Relaxed structures: PdSeO3

In PdSeO3, a fraction x of the Se atoms was replaced by Te. Every composition used one cell of 10 atoms with 2 of these sites, and the atoms and the lattice relaxed.

PdSeO3 (C2/m), relaxed in optB88-vdW (VASP):
{"group": "C2/m", "cell": {"a": 7.195, "b": 7.04, "c": 6.941, "beta": 120.77}, "sites": [["O", "4i", 0.1063, 0, 0.8568], ["O", "8j", 0.2318, 0.3023, 0.7049], ["Pd", "4e", 0.25, 0.25, 0], ["Se", "4i", 0.1798, 0, 0.3704]]}

Pd2TeSeO6 (Cm), relaxed in optB88-vdW (VASP):
{"group": "Cm", "cell": {"a": 8.128, "b": 7.061, "c": 6.37, "beta": 126.58}, "sites": [["O", "2a", 0.2257, 0.5, 0.8243], ["O", "2a", 0.2749, 0, 0.1817], ["O", "4b", 0.0464, 0.1953, 0.3069], ["O", "4b", 0.4595, 0.2889, 0.7006], ["Pd", "4b", 0.2504, 0.2531, 0.0033], ["Se", "2a", 0.2076, 0, 0.416], ["Te", "2a", 0.2791, 0.5, 0.5564]]}

Pd2TeSeO6 (Cm), relaxed in vdW-DF3-opt1 (Quantum ESPRESSO):
{"group": "Cm", "cell": {"a": 8.173, "b": 6.975, "c": 6.156, "beta": 127.34}, "sites": [["O", "2a", 0.2163, 0.5, 0.8116], ["O", "2a", 0.2813, 0, 0.1925], ["O", "4b", 0.0498, 0.195, 0.3086], ["O", "4b", 0.4568, 0.2868, 0.7017], ["Pd", "4b", 0.2509, 0.2536, 0.0036], ["Se", "2a", 0.2118, 0, 0.4275], ["Te", "2a", 0.2754, 0.5, 0.5407]]}

Pd2TeSeO6 (Cm), relaxed in r2SCAN+rVV10 (our DFT code):
{"group": "Cm", "cell": {"a": 7.916, "b": 7.043, "c": 6.317, "beta": 125.35}, "sites": [["O", "2a", 0.2287, 0.5, 0.8287], ["O", "2a", 0.2692, 0, 0.1769], ["O", "4b", 0.0446, 0.1924, 0.3044], ["O", "4b", 0.4624, 0.2916, 0.7032], ["Pd", "4b", 0.2506, 0.2533, 0.0034], ["Se", "2a", 0.2025, 0, 0.4072], ["Te", "2a", 0.2845, 0.5, 0.5652]]}

PdTeO3 (C2/m), relaxed in vdW-DF3-opt1 (Quantum ESPRESSO):
{"group": "C2/m", "cell": {"a": 8.453, "b": 6.965, "c": 5.952, "beta": 130.07}, "sites": [["O", "4i", 0.2029, 0.5, 0.7897], ["O", "8j", 0.0532, 0.2069, 0.3114], ["Pd", "4e", 0.25, 0.25, 0], ["Te", "4i", 0.2436, 0.5, 0.4905]]}

PdTeO3 (C2/m), relaxed in r2SCAN+rVV10 (our DFT code):
{"group": "C2/m", "cell": {"a": 8.463, "b": 6.986, "c": 5.93, "beta": 130.14}, "sites": [["O", "4i", 0.2088, 0.5, 0.7907], ["O", "8j", 0.0528, 0.2038, 0.3118], ["Pd", "4e", 0.25, 0.25, 0], ["Te", "4i", 0.2497, 0, 0.5003]]}
